Relaxed structures: Zn3CoBr8

In a sheet of Zn3CoBr8, every Co atom was replaced by Fe, Ni or Cd. Each began in the structure of Zn3CoBr8, and the atoms and the in-plane lattice relaxed within its symmetry.

A sheet of Zn3CoBr8, spin-polarized, relaxed in LDA (SIESTA):
12
Lattice="7.2907 0 0 -3.6454 6.3139 0 0 0 15.8549" pbc="T T F"
Br -1.823 5.262 6.441
Br 0.039 2.127 6.482
Br 3.606 2.127 6.482
Br 1.823 5.216 6.482
Zn 0 0 7.927
Zn 3.645 0 7.927
Zn -1.823 3.157 7.927
Co 1.823 3.157 7.927
Br 1.823 1.098 9.373
Br 5.468 1.052 9.414
Br 0.039 4.187 9.373
Br 3.606 4.187 9.373

A sheet of Zn3FeBr8, spin-polarized, relaxed in r2SCAN (VASP):
12
Lattice="7.5194 0 0 -3.7597 6.512 0 0 0 15.9588" pbc="T T F"
Br 0 2.171 6.512
Br 3.76 2.171 6.512
Br -1.88 5.427 6.505
Br 1.88 5.427 6.512
Zn 0 0 7.979
Zn 3.76 0 7.979
Zn -1.88 3.256 7.979
Fe 1.88 3.256 7.979
Br 1.88 1.085 9.447
Br 0 4.341 9.447
Br 3.76 4.341 9.447
Br 5.64 1.085 9.454

A sheet of Zn3FeBr8, spin-polarized, relaxed in PBEsol (VASP):
12
Lattice="7.4337 0 0 -3.7168 6.4377 0 0 0 15.9588" pbc="T T F"
Br 0.011 2.152 6.523
Br 3.705 2.152 6.523
Br -1.858 5.365 6.506
Br 1.858 5.352 6.523
Zn 0 0 7.979
Zn 3.717 0 7.979
Zn -1.858 3.219 7.979
Fe 1.858 3.219 7.979
Br 1.858 1.086 9.436
Br 0.011 4.285 9.436
Br 3.705 4.285 9.436
Br 5.575 1.073 9.453

A sheet of Zn3FeBr8, spin-polarized, relaxed in LDA (SIESTA):
12
Lattice="7.3195 0 0 -3.6597 6.3389 0 0 0 15.9588" pbc="T T F"
Br 0.016 2.122 6.517
Br 3.643 2.122 6.517
Br -1.83 5.282 6.502
Br 1.83 5.264 6.517
Zn 0 0 7.979
Zn 3.66 0 7.979
Zn -1.83 3.169 7.979
Fe 1.83 3.169 7.979
Br 1.83 1.075 9.441
Br 0.016 4.217 9.441
Br 3.643 4.217 9.441
Br 5.49 1.056 9.457

A sheet of Zn3NiBr8, spin-polarized, relaxed in r2SCAN (VASP):
12
Lattice="7.4594 0 0 -3.7297 6.4601 0 0 0 15.9466" pbc="T T F"
Br 0.035 2.174 6.52
Br 3.694 2.174 6.52
Br 1.865 5.343 6.52
Br -1.865 5.383 6.489
Zn 0 0 7.973
Zn 3.73 0 7.973
Zn -1.865 3.23 7.973
Ni 1.865 3.23 7.973
Br 1.865 1.117 9.426
Br 0.035 4.286 9.426
Br 3.694 4.286 9.426
Br 5.595 1.077 9.458

A sheet of Zn3NiBr8, spin-polarized, relaxed in PBEsol (VASP):
12
Lattice="7.377 0 0 -3.6885 6.3887 0 0 0 15.9466" pbc="T T F"
Br 0.051 2.159 6.537
Br 3.638 2.159 6.537
Br -1.844 5.324 6.487
Br 1.844 5.265 6.537
Zn 0 0 7.973
Zn 3.689 0 7.973
Zn -1.844 3.194 7.973
Ni 1.844 3.194 7.973
Br 1.844 1.124 9.409
Br 0.051 4.23 9.409
Br 3.638 4.23 9.409
Br 5.533 1.065 9.459

A sheet of Zn3NiBr8, spin-polarized, relaxed in LDA (SIESTA):
12
Lattice="7.2777 0 0 -3.6388 6.3026 0 0 0 15.9466" pbc="T T F"
Br 0.055 2.133 6.54
Br 3.584 2.133 6.54
Br 1.819 5.189 6.54
Br -1.819 5.252 6.484
Zn 0 0 7.973
Zn 3.639 0 7.973
Zn -1.819 3.151 7.973
Ni 1.819 3.151 7.973
Br 1.819 1.114 9.407
Br 0.055 4.17 9.407
Br 3.584 4.17 9.407
Br 5.458 1.05 9.463

A sheet of Zn3CdBr8, relaxed in r2SCAN (VASP):
12
Lattice="7.6483 0 0 -3.8241 6.6236 0 0 0 16.0073" pbc="T T F"
Br -0.084 2.159 6.498
Br 3.908 2.159 6.498
Br -1.912 5.52 6.54
Br 1.912 5.617 6.498
Zn 0 0 8.004
Zn 3.824 0 8.004
Zn -1.912 3.312 8.004
Cd 1.912 3.312 8.004
Br 1.912 1.007 9.51
Br 5.736 1.104 9.468
Br -0.084 4.464 9.51
Br 3.908 4.464 9.51

A sheet of Zn3CdBr8, relaxed in PBEsol (VASP):
12
Lattice="7.5671 0 0 -3.7836 6.5533 0 0 0 16.0073" pbc="T T F"
Br -0.085 2.136 6.5
Br 3.868 2.136 6.5
Br -1.892 5.461 6.546
Br 1.892 5.559 6.5
Zn 0 0 8.004
Zn 3.784 0 8.004
Zn -1.892 3.277 8.004
Cd 1.892 3.277 8.004
Br 1.892 0.994 9.507
Br 5.675 1.092 9.462
Br -0.085 4.418 9.507
Br 3.868 4.418 9.507

A sheet of Zn3CdBr8, relaxed in LDA (SIESTA):
12
Lattice="7.4518 0 0 -3.7259 6.4534 0 0 0 16.0073" pbc="T T F"
Br -0.082 2.104 6.496
Br 3.808 2.104 6.496
Br -1.863 5.378 6.545
Br 1.863 5.472 6.496
Zn 0 0 8.004
Zn 3.726 0 8.004
Zn -1.863 3.227 8.004
Cd 1.863 3.227 8.004
Br 1.863 0.981 9.511
Br 5.589 1.076 9.463
Br -0.082 4.349 9.511
Br 3.808 4.349 9.511

A sheet of Zn3CdBr8, held on the lattice of Zn3CoBr8, relaxed in r2SCAN (VASP):
12
Lattice="7.5054 0 0 -3.7527 6.4998 0 0 0 15.8549" pbc="T T F"
Br -0.08 2.12 6.388
Br 3.833 2.12 6.388
Br -1.876 5.417 6.448
Br 1.876 5.509 6.388
Zn 0 0 7.927
Zn 3.753 0 7.927
Zn -1.876 3.25 7.927
Cd 1.876 3.25 7.927
Br 5.629 1.083 9.407
Br 1.876 0.991 9.467
Br -0.08 4.379 9.467
Br 3.833 4.379 9.467

A sheet of Zn3CdBr8, held on the lattice of Zn3CoBr8, relaxed in PBEsol (VASP):
12
Lattice="7.419 0 0 -3.7095 6.425 0 0 0 15.8549" pbc="T T F"
Br -0.08 2.095 6.389
Br 3.79 2.095 6.389
Br 1.855 5.447 6.389
Br -1.855 5.354 6.45
Zn 0 0 7.927
Zn 3.709 0 7.927
Zn -1.855 3.213 7.927
Cd 1.855 3.213 7.927
Br 5.564 1.071 9.405
Br 1.855 0.978 9.465
Br -0.08 4.33 9.465
Br 3.79 4.33 9.465

A sheet of Zn3CdBr8, held on the lattice of Zn3CoBr8, relaxed in LDA (SIESTA):
12
Lattice="7.2908 0 0 -3.6454 6.314 0 0 0 15.8549" pbc="T T F"
Br -0.077 2.06 6.381
Br 3.722 2.06 6.381
Br -1.823 5.262 6.446
Br 1.823 5.35 6.381
Zn 0 0 7.927
Zn 3.645 0 7.927
Zn -1.823 3.157 7.927
Cd 1.823 3.157 7.927
Br 5.468 1.052 9.409
Br 1.823 0.964 9.474
Br -0.077 4.254 9.474
Br 3.722 4.254 9.474
